Relaxed structures: GaAlS3

One point defect at a time was put into GaAlS3: Al vacancy; S vacancy (next to 3 Al and 1 Ga). The perfect cell has 30 atoms. Its lattice was held, and the atoms relaxed.

GaAlS3 (Cmc21), relaxed in rVV10:
{"group": "Cmc2_1", "cell": {"a": 3.655, "b": 18.53, "c": 5.951}, "sites": [["Al", "4a", 0, 0.3299, 0.558], ["Ga", "4a", 0, 0.1163, 0.5012], ["S", "4a", 0, 0.1095, 0.879], ["S", "4a", 0, 0.2261, 0.2966], ["S", "4a", 0, 0.434, 0.8258]]}

A neutral Al vacancy in GaAlS3 (Cmc21), 30-atom cell, spin-polarized, relaxed in r2SCAN+D3(BJ):
29
Lattice="-3.5949 0 5.8645 -7.1899 0 -5.8645 -5.3924 -9.2332 0" pbc="T T T"
Al -10.808 -6.019 -5.546
S -8.991 -5.104 -4.111
S -10.846 -8.002 -3.994
S -7.042 -2.267 -3.658
Ga -9.028 -7.124 -2.983
Ga -12.614 -7.033 -2.959
Al -8.939 -3.224 -2.552
S -10.778 -4.181 -1.194
S -7.217 -4.186 -1.13
S -8.929 -1.252 -1.045
S -9.014 -7.224 -0.778
S -5.359 -0.998 -0.771
S -12.603 -7.149 -0.746
S -5.435 -7.145 -0.717
Ga -10.747 -2.167 -0.021
Ga -7.144 -2.216 -0.01
Ga -3.568 -2.208 -0.007
Al -10.773 -6.088 0.323
Al -7.276 -6.045 0.335
S -9.08 -5.053 1.679
S -5.415 -5.033 1.739
S -10.793 -8.033 1.9
S -7.251 -7.942 1.927
S -3.538 -2.102 2.216
S -7.138 -2.028 2.231
Ga -9.044 -6.978 2.946
Al -5.372 -3.181 3.316
S -7.158 -4.148 4.68
S -5.365 -1.226 4.86

A neutral Al vacancy in GaAlS3 (Cmc21), 30-atom cell, spin-polarized, relaxed in rVV10 (doubtful):
29
Lattice="-3.6553 0 5.9512 -7.3107 0 -5.9512 -5.483 -9.265 0" pbc="T T T"
Al -10.964 -6.045 -5.622
S -9.116 -5.12 -4.169
S -10.989 -8.071 -4.06
S -7.223 -2.14 -3.688
Ga -9.144 -7.184 -3.017
Ga -12.802 -7.131 -2.989
Al -9.086 -3.184 -2.61
S -10.961 -4.174 -1.214
S -7.327 -4.18 -1.171
S -9.114 -1.213 -1.051
S -9.146 -7.271 -0.775
S -5.48 -0.934 -0.8
S -12.785 -7.199 -0.735
S -5.51 -7.192 -0.712
Ga -7.267 -2.164 -0.002
Ga -3.69 -2.17 -0.028
Ga -10.962 -2.123 0.011
Al -10.925 -6.091 0.318
Al -7.382 -6.054 0.329
S -9.181 -5.107 1.703
S -5.499 -5.085 1.774
S -10.945 -8.096 1.919
S -7.336 -8.061 1.954
S -3.631 -2.099 2.243
S -7.344 -2.096 2.27
Ga -9.153 -7.07 2.993
Al -5.507 -3.178 3.334
S -7.292 -4.183 4.765
S -5.493 -1.208 4.9

A neutral S vacancy (next to 3 Al and 1 Ga) in GaAlS3 (Cmc21), 30-atom cell, relaxed in r2SCAN+D3(BJ):
29
Lattice="-3.5949 0 5.8645 -7.1899 0 -5.8645 -5.3924 -9.2332 0" pbc="T T T"
Al -10.82 -6.126 -5.521
S -9.017 -5.047 -4.175
S -10.797 -8.006 -3.96
S -7.125 -2.243 -3.601
Ga -12.616 -7.028 -3.004
Ga -8.985 -7.018 -2.982
Al -9.003 -3.201 -2.562
Al -5.372 -3.432 -2.506
S -10.778 -4.242 -1.152
S -7.274 -4.254 -1.055
S -5.402 -1.361 -0.972
S -8.979 -1.32 -0.974
S -12.672 -7.316 -0.798
S -9.012 -7.166 -0.759
Ga -10.776 -2.236 0.05
Al -7.015 -6.274 0.147
Ga -7.191 -2.224 0.077
Ga -3.588 -2.195 0.072
Al -10.953 -6.246 0.182
S -5.363 -5.025 1.729
S -7.356 -7.696 1.918
S -10.621 -7.678 1.982
S -7.244 -2.179 2.282
S -3.586 -2.03 2.28
Ga -8.966 -6.085 2.829
Al -5.379 -3.163 3.315
S -7.117 -4.201 4.768
S -8.881 -7.175 4.927
S -5.377 -1.274 4.924

A neutral S vacancy (next to 3 Al and 1 Ga) in GaAlS3 (Cmc21), 30-atom cell, relaxed in rVV10:
29
Lattice="-3.6553 0 5.9512 -7.3107 0 -5.9512 -5.483 -9.265 0" pbc="T T T"
Al -11.017 -6.139 -5.606
S -9.175 -5.065 -4.235
S -10.998 -8.069 -4.064
S -7.252 -2.206 -3.607
Ga -12.837 -7.067 -3.066
Ga -9.136 -7.092 -3.075
Al -9.156 -3.226 -2.594
Al -5.451 -3.37 -2.504
S -10.947 -4.267 -1.143
S -7.409 -4.284 -1.042
S -9.128 -1.308 -0.972
S -5.498 -1.339 -0.958
S -12.906 -7.372 -0.822
S -9.173 -7.295 -0.821
Al -7.168 -6.38 0.069
Al -11.127 -6.328 0.122
Ga -10.947 -2.229 0.091
Ga -7.322 -2.219 0.119
Ga -3.634 -2.164 0.109
S -5.441 -5.022 1.769
S -7.49 -7.731 1.913
S -10.787 -7.727 1.964
S -7.348 -2.119 2.358
S -3.633 -1.99 2.355
Ga -9.118 -6.046 2.86
Al -5.453 -3.17 3.36
S -7.233 -4.198 4.849
S -9.019 -7.222 4.983
S -5.45 -1.253 5.013
